Tetragonal TaNi4 from first principles

The starting structure is a calculated one from the Alexandria database (agm003193746).

We optimised the atoms and lattice with plane-wave r2SCAN in our DFT code, keeping the symmetry. We then ran the hybrid HSE06 (our DFT code) on the result. For comparison we relaxed it with PBEsol (our DFT code) and the machine-learned potential MACE-MPA-0.

Computing times, on virtual CPUs of a shared AMD EPYC server
Method | k-points | One run
r2SCAN (our DFT code) | 11×11×11 | 81 s on 1 CPU
r2SCAN (VASP) | 11×11×11 | not given
PBEsol (our DFT code) | 11×11×11 | 55 s on 1 CPU
v2-sregTM (VASP) | 11×11×11 | not given
r2SCAN (our DFT code, second run) | 11×11×11 | 39 s on 1 CPU
HSE06 (our DFT code) | 10×10×10 | 40 s on 8 CPUs
HISS (our DFT code) | 10×10×10 | 40 s on 8 CPUs
MACE-MPA-0 | n/a | under 1 s on 1 CPU
One run is the wall time to compute the 5-atom cell from scratch, at fixed geometry with those k-points, plus any analysis of its bands, orbitals and charges, which differs between methods.

The properties listed below are for a state with no moment on Ni. HSE06 tends to make a metal's bands too wide and its moments too large, so a GGA is often nearer to measurement. The density of states is a broadened average over interpolated bands, and can be 20% or more from the value at the Fermi level itself.

Property | r2SCAN | HSE06 | PBEsol | MACE-MPA-0
Formation energy (eV/atom) | −0.217 | n/a | −0.272 | −0.269
Volume per atom (Å³) | 11.72 | n/a | 11.63 | 12.14
Bulk modulus (GPa) | n/a | n/a | 241 | 199
Density of states at E_F (states/eV per atom) | 1.16 | 0.62 | 1.19 | n/a
Shear modulus (GPa) | n/a | n/a | 84 | 78
Debye temperature from elasticity (K) | n/a | n/a | 394 | 381
Highest phonon at Γ (cm⁻¹) | n/a | n/a | 252 | 209

It has no band gap in r2SCAN, and the states at the Fermi level are mainly Ni d. It has none in HSE06 or HISS either.

At 0 K, PBEsol finds no imaginary vibration at the zone centre.

The crystal is tetragonal, I4/m (No. 87), with a = 5.749 Å, c = 3.546 Å. Its sites are Ni 8h (0.193, 0.404, 0); Ta 2a (0, 0, 0).